Relaxed structures: Sr2Pd2Al

In Sr2Pd2Al, every Sr atom was replaced by Ca, Ba, La or Eu. Each began in the structure of Sr2Pd2Al, and the atoms and the lattice relaxed within its symmetry.

Sr2Pd2Al (Fdd2), relaxed in PBEsol (VASP):
{"group": "Fdd2", "cell": {"a": 10.238, "b": 15.626, "c": 5.984}, "sites": [["Al", "8a", 0, 0, 0.0019], ["Pd", "16b", 0.0887, 0.128, 0.2191], ["Sr", "16b", 0.0822, 0.2006, 0.7266]]}

Sr2Pd2Al (Fdd2), relaxed in rev-vdW-DF2 (CP2K):
{"group": "Fdd2", "cell": {"a": 10.4, "b": 15.687, "c": 6.039}, "sites": [["Al", "8a", 0, 0, 0.0011], ["Pd", "16b", 0.0883, 0.372, 0.2799], ["Sr", "16b", 0.0827, 0.2993, 0.7729]]}

Ba2Pd2Al (Fdd2), relaxed in rev-vdW-DF2 (CP2K):
{"group": "Fdd2", "cell": {"a": 10.934, "b": 15.791, "c": 6.309}, "sites": [["Al", "8a", 0, 0, 0.0068], ["Ba", "16b", 0.0816, 0.1997, 0.7258], ["Pd", "16b", 0.0907, 0.1294, 0.2174]]}

La2Pd2Al (Fdd2), relaxed in PBEsol (VASP):
{"group": "Fdd2", "cell": {"a": 10.04, "b": 15.735, "c": 5.695}, "sites": [["Al", "8a", 0, 0, 0.9749], ["La", "16b", 0.0826, 0.1976, 0.7291], ["Pd", "16b", 0.0774, 0.1282, 0.2302]]}

Ba2Pd2Al (Fdd2), held on the lattice of Sr2Pd2Al, relaxed in PBEsol (VASP):
{"group": "Fdd2", "cell": {"a": 10.238, "b": 15.626, "c": 5.984}, "sites": [["Al", "8a", 0, 0, 0.0032], ["Ba", "16b", 0.0831, 0.3004, 0.7725], ["Pd", "16b", 0.0865, 0.3718, 0.2793]]}
